Monoclinic SrSnCuSe3 from first principles

This crystal was built from BaSnCuSe3 (P21/m) by replacing Ba by Sr.

Method
r2SCAN: meta-GGA DFT (VASP), gave the structure
HSE06: hybrid DFT (VASP), at the r2SCAN geometry
PBEsol: plane-wave DFT (VASP), relaxed for itself
PET-OMat-S: machine-learned potential, relaxed for itself

Computing times, on virtual CPUs of a shared Intel Xeon server
Method | k-points | One run
r2SCAN (VASP) | 4×8×4 | 8.1 min on 16 CPUs
PBEsol (VASP) | 4×8×4 | 3.8 min on 8 CPUs
HSE06 (VASP) | 4×8×4 | 1.7 h on 16 CPUs
PET-OMat-S | n/a | under 1 s on 1 CPU
One run is the wall time to compute the 12-atom cell from scratch, at fixed geometry with those k-points, plus any analysis of its bands, orbitals and charges, which differs between methods. HSE06 (VASP) takes its exact exchange from every second k-point along each axis.

HSE06 tends to make a metal's bands too wide and its moments too large, so a GGA is often nearer to measurement. The density of states is a broadened average over interpolated bands, and can be 20% or more from the value at the Fermi level itself. A review of the runs doubts the density of states, as the average over energy may be far from the value at the Fermi level itself, and can even change the other way.

Structure
{"space_group": "P21/m (No. 11)", "abc_angstrom": [8.718, 4.096, 8.859], "angles": [90, 104.01, 90], "sites": [["Cu", "2e", 0.0692, 0.75, 0.5753], ["Se", "2e", 0.888, 0.25, 0.1359], ["Se", "2e", 0.4343, 0.25, 0.1812], ["Se", "2e", 0.2169, 0.25, 0.5221], ["Sn", "2e", 0.3407, 0.25, 0.85], ["Sr", "2e", 0.1778, 0.75, 0.2374]]}

Properties
Property | Method and value
Formation energy (eV/atom) | r2SCAN gives −0.952, PBEsol gives −0.844, PET-OMat-S gives −0.841
Volume per atom (Å³) | r2SCAN gives 25.58, PBEsol gives 24.74, PET-OMat-S gives 26.15
Bulk modulus (GPa) | PET-OMat-S gives 31
Density of states within 0.4 eV of E_F (states/eV per atom) | r2SCAN gives 0.44, HSE06 gives 0.35, PBEsol gives 0.43

It has no band gap in r2SCAN, and the states at the Fermi level are mainly Se p, Sn s and Cu d. It has none in HSE06 either.

Stability
At 0 K, PET-OMat-S finds no imaginary vibration in a supercell of 24 atoms.